Relaxed structures: In2STe2

In In2STe2, a fraction x of the S atoms was replaced by O. Every composition used one cell of 10 atoms with 2 of these sites, and the atoms and the lattice relaxed.

In2STe2 (I41md), relaxed in r2SCAN+D3(BJ):
{"group": "I4_1md", "cell": {"a": 7.842, "c": 12.973}, "sites": [["In", "8b", 0, 0.2445, 0.7493], ["S", "4a", 0, 0, 0.3942], ["Te", "8b", 0, 0.2365, 0.9652]]}

In4SOTe4 (Imm2), unstable to distortion according to a learned potential, relaxed in PBEsol:
{"group": "Imm2", "cell": {"a": 7.551, "b": 7.816, "c": 13.36}, "sites": [["In", "4c", 0.2442, 0, 0.2525], ["In", "4d", 0, 0.2449, 0.0043], ["O", "2a", 0, 0, 0.3114], ["S", "2b", 0, 0.5, 0.1065], ["Te", "4c", 0.2303, 0.5, 0.5415], ["Te", "4d", 0, 0.2376, 0.7945]]}

In4SOTe4 (Imm2), unstable to distortion according to a learned potential, relaxed in r2SCAN:
{"group": "Imm2", "cell": {"a": 7.632, "b": 7.902, "c": 13.449}, "sites": [["In", "4c", 0.244, 0, 0.253], ["In", "4d", 0, 0.2444, 0.0047], ["O", "2a", 0, 0, 0.3078], ["S", "2b", 0, 0.5, 0.1047], ["Te", "4c", 0.2335, 0.5, 0.5424], ["Te", "4d", 0, 0.241, 0.7953]]}

In4SOTe4 (Imm2), unstable to distortion according to a learned potential, relaxed in r2SCAN+D3(BJ):
{"group": "Imm2", "cell": {"a": 7.598, "b": 7.849, "c": 13.262}, "sites": [["In", "4c", 0.2441, 0, 0.2532], ["In", "4d", 0, 0.2451, 0.0052], ["O", "2a", 0, 0, 0.31], ["S", "2b", 0, 0.5, 0.1083], ["Te", "4c", 0.2321, 0.5, 0.5405], ["Te", "4d", 0, 0.2393, 0.7936]]}

In2OTe2 (I41md), unstable to distortion according to a learned potential, relaxed in PBEsol:
{"group": "I4_1md", "cell": {"a": 7.551, "c": 13.635}, "sites": [["In", "8b", 0, 0.2562, 0.7434], ["O", "4a", 0, 0, 0.4354], ["Te", "8b", 0, 0.2323, 0.9505]]}

In2OTe2 (I41md), unstable to distortion according to a learned potential, relaxed in r2SCAN:
{"group": "I4_1md", "cell": {"a": 7.628, "c": 13.722}, "sites": [["In", "8b", 0, 0.256, 0.7427], ["O", "4a", 0, 0, 0.4387], ["Te", "8b", 0, 0.2354, 0.9496]]}

In2OTe2 (I41md), unstable to distortion according to a learned potential, relaxed in r2SCAN+D3(BJ):
{"group": "I4_1md", "cell": {"a": 7.596, "c": 13.557}, "sites": [["In", "8b", 0, 0.2561, 0.7423], ["O", "4a", 0, 0, 0.4365], ["Te", "8b", 0, 0.2342, 0.9511]]}
